Relaxed structures: MgMoN2

Shear strain was applied to MgMoN2 between [0001] and [11-20]. The strain is the decrease of the right angle between them, in hundredths of a radian. Only the atoms relaxed in the strained cells.

MgMoN2 (P63/mmc), relaxed in vdW-DF (SIESTA):
{"group": "P6_3/mmc", "cell": {"a": 2.959, "c": 10.73}, "sites": [["Mg", "2a", 0, 0, 0], ["Mo", "2c", "1/3", "2/3", 0.25], ["N", "4f", "1/3", "2/3", 0.6277]]}

MgMoN2 (P63/mmc), +2.25% shear strain between [0001] and [11-20], relaxed in r2SCAN (our DFT code):
{"group": "C2/c", "cell": {"a": 2.909, "b": 5.039, "c": 10.527, "beta": 91.29}, "sites": [["Mg", "4a", 0, 0, 0], ["Mo", "4e", 0, 0.3336, 0.75], ["N", "8f", 0.0048, 0.3331, 0.3725]]}

MgMoN2 (P63/mmc), +2.25% shear strain between [0001] and [11-20], relaxed in PBEsol (VASP):
{"group": "C2/c", "cell": {"a": 2.899, "b": 5.021, "c": 10.506, "beta": 91.29}, "sites": [["Mg", "4a", 0, 0, 0], ["Mo", "4e", 0, 0.3336, 0.75], ["N", "8f", 0.0049, 0.3331, 0.372]]}

MgMoN2 (P63/mmc), +2.25% shear strain between [0001] and [11-20], relaxed in vdW-DF (SIESTA):
{"group": "C2/c", "cell": {"a": 2.959, "b": 5.125, "c": 10.731, "beta": 91.29}, "sites": [["Mg", "4a", 0, 0, 0], ["Mo", "4e", 0, 0.3336, 0.75], ["N", "8f", 0.0047, 0.333, 0.3723]]}

MgMoN2 (P63/mmc), +4.5% shear strain between [0001] and [11-20], relaxed in r2SCAN (our DFT code):
{"group": "C2/c", "cell": {"a": 2.91, "b": 5.039, "c": 10.529, "beta": 92.58}, "sites": [["Mg", "4a", 0, 0, 0], ["Mo", "4e", 0, 0.3344, 0.75], ["N", "8f", 0.0097, 0.3323, 0.3724]]}

MgMoN2 (P63/mmc), +4.5% shear strain between [0001] and [11-20], relaxed in PBEsol (VASP):
{"group": "C2/c", "cell": {"a": 2.9, "b": 5.021, "c": 10.508, "beta": 92.58}, "sites": [["Mg", "4a", 0, 0, 0], ["Mo", "4e", 0, 0.3344, 0.75], ["N", "8f", 0.0099, 0.3323, 0.3719]]}

MgMoN2 (P63/mmc), +4.5% shear strain between [0001] and [11-20], relaxed in vdW-DF (SIESTA):
{"group": "C2/c", "cell": {"a": 2.96, "b": 5.125, "c": 10.733, "beta": 92.58}, "sites": [["Mg", "4a", 0, 0, 0], ["Mo", "4e", 0, 0.3342, 0.75], ["N", "8f", 0.0096, 0.3324, 0.3722]]}

MgMoN2 (P63/mmc), +6.75% shear strain between [0001] and [11-20], relaxed in r2SCAN (our DFT code):
{"group": "C2/c", "cell": {"a": 2.911, "b": 5.039, "c": 10.533, "beta": 93.87}, "sites": [["Mg", "4a", 0, 0, 0], ["Mo", "4e", 0, 0.3357, 0.75], ["N", "8f", 0.0146, 0.331, 0.3723]]}

MgMoN2 (P63/mmc), +6.75% shear strain between [0001] and [11-20], relaxed in PBEsol (VASP):
{"group": "C2/c", "cell": {"a": 2.901, "b": 5.021, "c": 10.512, "beta": 93.87}, "sites": [["Mg", "4a", 0, 0, 0], ["Mo", "4e", 0, 0.3358, 0.75], ["N", "8f", 0.015, 0.3309, 0.3718]]}

MgMoN2 (P63/mmc), +6.75% shear strain between [0001] and [11-20], relaxed in r2SCAN+D3(BJ) (our DFT code):
{"group": "C2/c", "cell": {"a": 2.9, "b": 5.02, "c": 10.484, "beta": 93.87}, "sites": [["Mg", "4a", 0, 0, 0], ["Mo", "4e", 0, 0.3357, 0.75], ["N", "8f", 0.0144, 0.331, 0.3727]]}

MgMoN2 (P63/mmc), +6.75% shear strain between [0001] and [11-20], relaxed in vdW-DF (SIESTA):
{"group": "C2/c", "cell": {"a": 2.961, "b": 5.125, "c": 10.736, "beta": 93.87}, "sites": [["Mg", "4a", 0, 0, 0], ["Mo", "4e", 0, 0.3357, 0.75], ["N", "8f", 0.0146, 0.3309, 0.3721]]}
